Relaxed structures: WMoN2

Films of WMoN2 with (11-20) faces were cut to different thicknesses. Each has the bulk's composition, and bare surfaces. The in-plane lattice was held at the bulk's, and all atoms relaxed.

The (11-20) surface of WMoN2 (P3m1), 4.2 Å film, relaxed in LDA:
24
Lattice="11.3247 0 0 0 4.8807 0 0 0 15.8177" pbc="T T F"
N 1.377 0.877 6.58
N 4.299 0.872 6.566
N 7.042 4.012 6.58
N 9.925 4.02 6.575
Mo 2.821 2.289 6.722
W 5.672 2.392 6.671
Mo 11.319 2.405 6.686
W 8.499 2.61 6.658
Mo 2.823 0.014 7.909
W 5.662 0.025 7.909
Mo 11.323 0.011 7.909
N 7.113 1.557 7.909
N 9.87 1.561 7.909
N 1.372 3.346 7.909
N 4.308 3.342 7.909
W 8.503 4.877 7.909
Mo 2.821 2.289 9.095
W 5.672 2.392 9.147
Mo 11.319 2.405 9.132
N 1.377 0.877 9.238
W 8.499 2.61 9.159
N 7.042 4.012 9.238
N 9.925 4.02 9.243
N 4.299 0.872 9.252

The (11-20) surface of WMoN2 (P3m1), 5.6 Å film, relaxed in LDA:
32
Lattice="11.3247 0 0 0 4.8807 0 0 0 17.2266" pbc="T T F"
N 1.378 0.9 6.602
N 4.289 0.898 6.611
Mo 2.822 2.351 6.641
W 8.502 2.53 6.625
N 7.057 3.979 6.612
N 9.924 3.976 6.6
Mo 0.007 2.432 6.759
W 5.657 2.433 6.762
W 5.654 0 7.845
N 4.158 3.338 7.846
Mo 0.01 0.001 7.857
Mo 2.818 0.077 7.863
N 7.185 1.547 7.852
N 9.808 1.558 7.867
N 1.499 3.326 7.862
W 8.507 4.82 7.856
N 1.499 0.886 9.365
N 4.158 0.898 9.381
Mo 0.01 2.441 9.37
W 5.654 2.441 9.381
W 8.507 2.379 9.371
Mo 2.818 2.518 9.364
N 7.185 3.987 9.375
N 9.808 3.998 9.359
Mo 0.007 4.872 10.468
W 5.657 4.873 10.464
W 8.502 0.09 10.601
N 7.057 1.538 10.614
N 9.924 1.536 10.627
N 1.378 3.34 10.624
N 4.289 3.339 10.615
Mo 2.822 4.791 10.585

The (11-20) surface of WMoN2 (P3m1), 7.0 Å film, relaxed in LDA:
40
Lattice="11.3247 0 0 0 4.8807 0 0 0 18.6354" pbc="T T F"
N 1.4 0.894 6.567
N 4.279 0.887 6.587
Mo 2.834 2.33 6.619
W 8.493 2.549 6.595
N 7.058 3.988 6.593
N 9.909 3.984 6.571
Mo 0.003 2.417 6.691
W 5.661 2.421 6.682
Mo 0.011 0.016 7.825
W 5.654 0.017 7.849
W 8.507 4.854 7.843
Mo 2.818 0.032 7.853
N 7.168 1.589 7.895
N 9.822 1.599 7.886
N 1.472 3.286 7.884
N 4.193 3.294 7.894
N 1.466 0.827 9.318
N 4.191 0.831 9.318
Mo 0.014 2.43 9.318
W 5.639 2.445 9.318
W 8.506 2.399 9.318
Mo 2.813 2.499 9.318
N 7.16 4.052 9.318
N 9.833 4.059 9.318
N 7.168 1.589 10.74
N 9.822 1.599 10.749
N 4.193 3.294 10.742
Mo 0.011 0.016 10.811
Mo 2.818 0.032 10.782
W 5.654 0.017 10.787
N 1.472 3.286 10.752
W 8.507 4.854 10.792
Mo 0.003 2.417 11.945
N 4.279 0.887 12.049
Mo 2.834 2.33 12.016
W 5.661 2.421 11.954
W 8.493 2.549 12.04
N 7.058 3.988 12.043
N 1.4 0.894 12.068
N 9.909 3.984 12.064
